Relaxed structures: Nb2V2C3

In Nb2V2C3, every C atom was replaced by B or Si. Each began in the structure of Nb2V2C3, and the atoms and the lattice relaxed within its symmetry.

Nb2V2C3 (C2/m), relaxed in PBEsol:
{"group": "C2/m", "cell": {"a": 10.299, "b": 3.052, "c": 5.185, "beta": 106.21}, "sites": [["C", "2a", 0, 0, 0], ["C", "4i", 0.248, 0, 0.7442], ["Nb", "4i", 0.1176, 0.5, 0.8579], ["V", "4i", 0.1466, 0, 0.3502]]}

Nb2V2C3 (C2/m), relaxed in HSE06:
{"group": "C2/m", "cell": {"a": 10.325, "b": 3.05, "c": 5.194, "beta": 106.99}, "sites": [["C", "2a", 0, 0, 0], ["C", "4i", 0.2476, 0, 0.7436], ["Nb", "4i", 0.1168, 0.5, 0.8575], ["V", "4i", 0.1481, 0, 0.3486]]}

Nb2V2C3 (C2/m), relaxed in HSE12s+SOC:
{"group": "C2/m", "cell": {"a": 10.315, "b": 3.043, "c": 5.172, "beta": 107.09}, "sites": [["C", "2a", 0, 0, 0], ["C", "4i", 0.248, 0, 0.7429], ["Nb", "4i", 0.1162, 0.5, 0.8561], ["V", "4i", 0.148, 0, 0.348]]}

Nb2V2B3 (C2/m), relaxed in PBEsol:
{"group": "C2/m", "cell": {"a": 10.474, "b": 3.16, "c": 5.242, "beta": 103.82}, "sites": [["B", "2a", 0, 0, 0], ["B", "4i", 0.248, 0.5, 0.2586], ["Nb", "4i", 0.1166, 0.5, 0.8523], ["V", "4i", 0.1384, 0, 0.3601]]}

Nb2V2B3 (C2/m), relaxed in HSE06:
{"group": "C2/m", "cell": {"a": 10.513, "b": 3.157, "c": 5.255, "beta": 104.25}, "sites": [["B", "2a", 0, 0, 0], ["B", "4i", 0.2478, 0.5, 0.2611], ["Nb", "4i", 0.1153, 0.5, 0.8505], ["V", "4i", 0.1391, 0, 0.3579]]}

Nb2V2B3 (C2/m), relaxed in HSE12s+SOC:
{"group": "C2/m", "cell": {"a": 10.497, "b": 3.149, "c": 5.255, "beta": 104.31}, "sites": [["B", "2a", 0, 0, 0], ["B", "4i", 0.2472, 0.5, 0.2625], ["Nb", "4i", 0.1154, 0.5, 0.8501], ["V", "4i", 0.1384, 0, 0.3576]]}

Nb2V2Si3 (C2/m), relaxed in PBEsol:
{"group": "C2/m", "cell": {"a": 9.584, "b": 3.454, "c": 6.546, "beta": 112.64}, "sites": [["Nb", "4i", 0.1215, 0.5, 0.7787], ["Si", "2a", 0, 0, 0], ["Si", "4i", 0.1741, 0.5, 0.2061], ["V", "4i", 0.1232, 0, 0.4286]]}

Nb2V2Si3 (C2/m), relaxed in HSE06:
{"group": "C2/m", "cell": {"a": 9.75, "b": 3.426, "c": 6.572, "beta": 113.64}, "sites": [["Nb", "4i", 0.1165, 0.5, 0.7735], ["Si", "2a", 0, 0, 0], ["Si", "4i", 0.1764, 0.5, 0.2011], ["V", "4i", 0.1274, 0, 0.4256]]}

Nb2V2Si3 (C2/m), relaxed in HSE12s+SOC:
{"group": "C2/m", "cell": {"a": 9.727, "b": 3.423, "c": 6.575, "beta": 113.78}, "sites": [["Nb", "4i", 0.1152, 0.5, 0.7726], ["Si", "2a", 0, 0, 0], ["Si", "4i", 0.1765, 0.5, 0.2003], ["V", "4i", 0.1285, 0, 0.4251]]}

Nb2V2B3 (C2/m), held on the lattice of Nb2V2C3, relaxed in r2SCAN:
{"group": "C2/m", "cell": {"a": 10.387, "b": 3.073, "c": 5.218, "beta": 106.62}, "sites": [["B", "2a", 0, 0, 0], ["B", "4i", 0.2476, 0.5, 0.2565], ["Nb", "4i", 0.1134, 0.5, 0.8408], ["V", "4i", 0.1384, 0, 0.3592]]}

Nb2V2B3 (C2/m), held on the lattice of Nb2V2C3, relaxed in PBEsol:
{"group": "C2/m", "cell": {"a": 10.299, "b": 3.052, "c": 5.185, "beta": 106.21}, "sites": [["B", "2a", 0, 0, 0], ["B", "4i", 0.247, 0.5, 0.2558], ["Nb", "4i", 0.1139, 0.5, 0.8409], ["V", "4i", 0.1375, 0, 0.3612]]}

Nb2V2B3 (C2/m), held on the lattice of Nb2V2C3, relaxed in HSE06:
{"group": "C2/m", "cell": {"a": 10.325, "b": 3.05, "c": 5.194, "beta": 106.97}, "sites": [["B", "2a", 0, 0, 0], ["B", "4i", 0.2472, 0.5, 0.2584], ["Nb", "4i", 0.1129, 0.5, 0.839], ["V", "4i", 0.1381, 0, 0.3582]]}

Nb2V2B3 (C2/m), held on the lattice of Nb2V2C3, relaxed in HSE12s+SOC:
{"group": "C2/m", "cell": {"a": 10.315, "b": 3.043, "c": 5.172, "beta": 107.09}, "sites": [["B", "2a", 0, 0, 0], ["B", "4i", 0.2466, 0.5, 0.2589], ["Nb", "4i", 0.1125, 0.5, 0.8375], ["V", "4i", 0.1379, 0, 0.3577]]}
